Relaxed structures: YAuBi2

One point defect at a time was put into YAuBi2: Au vacancy; Bi vacancy; Au-on-Bi antisite. The perfect cell has 32 atoms. Its lattice was held, and the atoms relaxed.

YAuBi2 (P4/mmm), relaxed in r2SCAN:
{"group": "P4/mmm", "cell": {"a": 4.911, "c": 4.268}, "sites": [["Au", "1c", 0.5, 0.5, 0], ["Bi", "2e", 0, 0.5, 0.5], ["Y", "1a", 0, 0, 0]]}

YAuBi2 (P4/mmm), relaxed in PBEsol:
{"group": "P4/mmm", "cell": {"a": 4.824, "c": 4.257}, "sites": [["Au", "1c", 0.5, 0.5, 0], ["Bi", "2e", 0, 0.5, 0.5], ["Y", "1a", 0, 0, 0]]}

YAuBi2 (P4/mmm), relaxed in r2SCAN+rVV10:
{"group": "P4/mmm", "cell": {"a": 4.884, "c": 4.239}, "sites": [["Au", "1c", 0.5, 0.5, 0], ["Bi", "2e", 0, 0.5, 0.5], ["Y", "1a", 0, 0, 0]]}

A neutral Au vacancy in YAuBi2 (P4/mmm), 32-atom cell, relaxed in r2SCAN:
{"group": "I4/mmm", "cell": {"a": 9.822, "c": 17.073}, "sites": [["Au", "2a", 0, 0, 0], ["Au", "4c", 0, 0.5, 0], ["Au", "4d", 0, 0.5, 0.25], ["Au", "4e", 0, 0, 0.2583], ["Bi", "16n", 0, 0.2395, 0.3829], ["Bi", "16n", 0, 0.2592, 0.1316], ["Y", "8f", 0.25, 0.25, 0.25], ["Y", "8h", 0.229, 0.229, 0]]}

A neutral Au vacancy in YAuBi2 (P4/mmm), 32-atom cell, relaxed in PBEsol:
{"group": "I4/mmm", "cell": {"a": 9.648, "c": 17.028}, "sites": [["Au", "2a", 0, 0, 0], ["Au", "4c", 0, 0.5, 0], ["Au", "4d", 0, 0.5, 0.25], ["Au", "4e", 0, 0, 0.2564], ["Bi", "16n", 0, 0.2424, 0.382], ["Bi", "16n", 0, 0.2561, 0.1307], ["Y", "8f", 0.25, 0.25, 0.25], ["Y", "8h", 0.2308, 0.2308, 0]]}

A neutral Au vacancy in YAuBi2 (P4/mmm), 32-atom cell, relaxed in r2SCAN+rVV10:
{"group": "I4/mmm", "cell": {"a": 9.767, "c": 16.955}, "sites": [["Au", "2a", 0, 0, 0], ["Au", "4c", 0, 0.5, 0], ["Au", "4d", 0, 0.5, 0.25], ["Au", "4e", 0, 0, 0.257], ["Bi", "16n", 0, 0.2398, 0.3827], ["Bi", "16n", 0, 0.2587, 0.1314], ["Y", "8f", 0.25, 0.25, 0.25], ["Y", "8h", 0.23, 0.23, 0]]}

A neutral Bi vacancy in YAuBi2 (P4/mmm), 32-atom cell, relaxed in r2SCAN:
{"group": "Immm", "cell": {"a": 9.822, "b": 9.822, "c": 17.073}, "sites": [["Au", "8l", 0, 0.2266, 0.1234], ["Au", "8l", 0, 0.2465, 0.378], ["Bi", "2b", 0, 0.5, 0.5], ["Bi", "2c", 0, 0, 0.5], ["Bi", "2d", 0, 0.5, 0], ["Bi", "4i", 0, 0, 0.2383], ["Bi", "4j", 0, 0.5, 0.2363], ["Bi", "8k", 0.25, 0.25, 0.25], ["Bi", "8n", 0.2105, 0.2341, 0], ["Y", "8m", 0.2303, 0.5, 0.3725], ["Y", "8m", 0.2349, 0, 0.379]]}

A neutral Bi vacancy in YAuBi2 (P4/mmm), 32-atom cell, relaxed in PBEsol:
{"group": "Immm", "cell": {"a": 9.648, "b": 9.648, "c": 17.028}, "sites": [["Au", "8l", 0, 0.2386, 0.1248], ["Au", "8l", 0, 0.2495, 0.3772], ["Bi", "2b", 0, 0.5, 0.5], ["Bi", "2c", 0, 0, 0.5], ["Bi", "2d", 0, 0.5, 0], ["Bi", "4i", 0, 0, 0.2394], ["Bi", "4j", 0, 0.5, 0.2383], ["Bi", "8k", 0.25, 0.25, 0.25], ["Bi", "8n", 0.217, 0.2362, 0], ["Y", "8m", 0.2346, 0, 0.3788], ["Y", "8m", 0.2348, 0.5, 0.3734]]}

A neutral Bi vacancy in YAuBi2 (P4/mmm), 32-atom cell, relaxed in r2SCAN+rVV10:
{"group": "Immm", "cell": {"a": 9.767, "b": 9.767, "c": 16.955}, "sites": [["Au", "8l", 0, 0.2309, 0.1242], ["Au", "8l", 0, 0.2479, 0.3779], ["Bi", "2b", 0, 0.5, 0.5], ["Bi", "2c", 0, 0, 0.5], ["Bi", "2d", 0, 0.5, 0], ["Bi", "4i", 0, 0, 0.2388], ["Bi", "4j", 0, 0.5, 0.2369], ["Bi", "8k", 0.25, 0.25, 0.25], ["Bi", "8n", 0.2121, 0.2344, 0], ["Y", "8m", 0.2321, 0.5, 0.3728], ["Y", "8m", 0.2353, 0, 0.379]]}

A neutral Au-on-Bi antisite in YAuBi2 (P4/mmm), 32-atom cell, relaxed in r2SCAN:
{"group": "Immm", "cell": {"a": 9.822, "b": 9.822, "c": 17.073}, "sites": [["Au", "2b", 0, 0.5, 0.5], ["Au", "8l", 0, 0.2561, 0.124], ["Au", "8l", 0, 0.2819, 0.3781], ["Bi", "2a", 0, 0, 0], ["Bi", "2c", 0, 0, 0.5], ["Bi", "2d", 0, 0.5, 0], ["Bi", "4i", 0, 0, 0.2611], ["Bi", "4j", 0, 0.5, 0.2561], ["Bi", "8k", 0.25, 0.25, 0.25], ["Bi", "8n", 0.2255, 0.2633, 0.5], ["Y", "8m", 0.2334, 0, 0.128], ["Y", "8m", 0.2424, 0.5, 0.1217]]}

A neutral Au-on-Bi antisite in YAuBi2 (P4/mmm), 32-atom cell, relaxed in PBEsol:
{"group": "Immm", "cell": {"a": 9.648, "b": 9.648, "c": 17.028}, "sites": [["Au", "2a", 0, 0, 0], ["Au", "8l", 0, 0.2273, 0.1223], ["Au", "8l", 0, 0.2475, 0.3759], ["Bi", "2b", 0, 0.5, 0.5], ["Bi", "2c", 0, 0, 0.5], ["Bi", "2d", 0, 0.5, 0], ["Bi", "4i", 0, 0, 0.2467], ["Bi", "4j", 0, 0.5, 0.2429], ["Bi", "8k", 0.25, 0.25, 0.25], ["Bi", "8n", 0.2321, 0.2391, 0], ["Y", "8m", 0.2414, 0.5, 0.3735], ["Y", "8m", 0.2451, 0, 0.3783]]}

A neutral Au-on-Bi antisite in YAuBi2 (P4/mmm), 32-atom cell, relaxed in r2SCAN+rVV10:
{"group": "Immm", "cell": {"a": 9.767, "b": 9.767, "c": 16.955}, "sites": [["Au", "2a", 0, 0, 0], ["Au", "8l", 0, 0.2211, 0.1224], ["Au", "8l", 0, 0.2449, 0.3761], ["Bi", "2b", 0, 0.5, 0.5], ["Bi", "2c", 0, 0, 0.5], ["Bi", "2d", 0, 0.5, 0], ["Bi", "4i", 0, 0, 0.2444], ["Bi", "4j", 0, 0.5, 0.2393], ["Bi", "8k", 0.25, 0.25, 0.25], ["Bi", "8n", 0.2265, 0.2372, 0], ["Y", "8m", 0.2347, 0.5, 0.3722], ["Y", "8m", 0.2429, 0, 0.3783]]}
